Relaxed structures: HfTiS2Se2

In HfTiS2Se2, a fraction x of the Hf atoms was replaced by Zr. Every composition used one cell of 12 atoms with 2 of these sites, and the atoms and the lattice relaxed.

HfTiS2Se2 (C2/m), relaxed in r2SCAN+D3(BJ) (VASP):
{"group": "C2/m", "cell": {"a": 6.206, "b": 3.586, "c": 11.844, "beta": 90.01}, "sites": [["Hf", "2a", 0, 0, 0], ["S", "4i", 0.1667, 0.5, 0.6125], ["Se", "4i", 0.1666, 0.5, 0.1369], ["Ti", "2c", 0, 0, 0.5]]}

HfTiS2Se2 (C2/m), relaxed in rev-vdW-DF2 (VASP):
{"group": "C2/m", "cell": {"a": 6.181, "b": 3.564, "c": 11.794, "beta": 90.03}, "sites": [["Hf", "2a", 0, 0, 0], ["S", "4i", 0.1667, 0.5, 0.3851], ["Se", "4i", 0.1667, 0.5, 0.8595], ["Ti", "2c", 0, 0, 0.5]]}

ZrTiS2Se2 (C2/m), relaxed in r2SCAN+D3(BJ) (VASP):
{"group": "C2/m", "cell": {"a": 6.238, "b": 3.605, "c": 11.815, "beta": 90.01}, "sites": [["S", "4i", 0.1667, 0.5, 0.6121], ["Se", "4i", 0.1666, 0.5, 0.1395], ["Ti", "2c", 0, 0, 0.5], ["Zr", "2a", 0, 0, 0]]}

ZrTiS2Se2 (C2/m), relaxed in rev-vdW-DF2 (VASP):
{"group": "C2/m", "cell": {"a": 6.203, "b": 3.576, "c": 11.767, "beta": 90.04}, "sites": [["S", "4i", 0.1667, 0.5, 0.3854], ["Se", "4i", 0.1667, 0.5, 0.8571], ["Ti", "2c", 0, 0, 0.5], ["Zr", "2a", 0, 0, 0]]}
